Crystal record: Nb12Ta3Mo (Amm2)

Nb12Ta3Mo was built from W3Mo (I4/mmm) by replacing W by Nb, then replacing 75% of the Mo by Ta in an ordered pattern.

How was it computed?
We optimised the atoms and lattice with plane-wave r2SCAN in VASP, keeping the symmetry. For comparison we relaxed it with PBEsol (VASP), the machine-learned potential PET-OMAD-S and SG4 (VASP).

Computing times, on virtual CPUs of a shared Intel Xeon server
Method | k-points | One run
r2SCAN (VASP) | 5×6×6 | 3.6 min on 12 CPUs
PBEsol (VASP) | 5×6×6 | 3 min on 6 CPUs
SG4 (VASP) | 5×6×6 | 2.3 min on 8 CPUs
PET-OMAD-S | n/a | under 1 s on 1 CPU
One run is the wall time to compute the 16-atom cell from scratch, at fixed geometry with those k-points, plus any analysis of its bands, orbitals and charges, which differs between methods.

SG4 is a GGA for solids, built on the semiclassical atom's expansion to fourth order. The density of states is a broadened average over interpolated bands, and can be 20% or more from the value at the Fermi level itself.

Where are the atoms?
data_Nb12Ta3Mo
_symmetry_space_group_name_H-M 'Amm2'
_symmetry_Int_Tables_number 38
_cell_length_a 6.581
_cell_length_b 6.59
_cell_length_c 13.155
_cell_angle_alpha 90
_cell_angle_beta 90
_cell_angle_gamma 90
loop_
_atom_site_label
_atom_site_fract_x
_atom_site_fract_y
_atom_site_fract_z
Ta1 0 0 0.3733
Ta2 0.5 0 0.8778
Ta3 0.5 0 0.1232
Mo1 0 0 0.6238
Nb1 0.2469 0.254 0.0016
Nb2 0.2473 0.254 0.2485
Nb3 0 0 0.1265
Nb4 0.5 0 0.6264
Nb5 0.5 0 0.3726
Nb6 0 0 0.8762

What is known of its stability?
At 0 K, PET-OMAD-S finds no imaginary vibration in a supercell of 64 atoms.

What does the calculation predict?
Method | Formation energy (eV/atom) | Volume per atom (Å³) | Bulk modulus (GPa) | Density of states within 0.4 eV of E_F (states/eV per atom)
r2SCAN | −0.017 | 17.83 | n/a | 1.29
PBEsol | −0.019 | 17.33 | n/a | 1.30
PET-OMAD-S | −0.014 | 17.41 | 158 | n/a
SG4 | −0.018 | 17.39 | n/a | 1.31

It has no band gap in r2SCAN, and the states at the Fermi level are mainly Nb d.